Relaxed structures: HfN

Films of HfN with (10-10) faces were cut to different thicknesses. Each has the bulk's composition, and bare surfaces. The in-plane lattice was held at the bulk's, and all atoms relaxed.

The (10-10) surface of HfN (P63/mmc), 5.4 Å film, relaxed in PBEsol (Quantum ESPRESSO):
8
Lattice="3.1244 0 0 0 5.3868 0 0 0 17.5028" pbc="T T F"
Hf 0 1.347 6.754
N 1.562 0.009 7.358
N 1.562 2.684 7.358
Hf 0 4.04 8.165
Hf 1.562 1.347 9.337
N 0 2.702 10.145
N 0 5.378 10.145
Hf 1.562 4.04 10.748

The (10-10) surface of HfN (P63/mmc), 10.8 Å film, relaxed in PBEsol (Quantum ESPRESSO):
16
Lattice="3.1244 0 0 0 5.3868 0 0 0 22.9061" pbc="T T F"
Hf 0 1.347 6.7
N 1.562 0 7.361
N 1.562 2.693 7.361
Hf 0 4.04 8.195
Hf 1.562 1.347 9.224
N 0 2.704 10.1
N 0 5.377 10.1
Hf 1.562 4.04 10.981
Hf 0 1.347 11.925
N 1.562 0.01 12.806
N 1.562 2.683 12.806
Hf 0 4.04 13.682
Hf 1.562 1.347 14.711
N 0 0 15.545
N 0 2.694 15.545
Hf 1.562 4.04 16.206
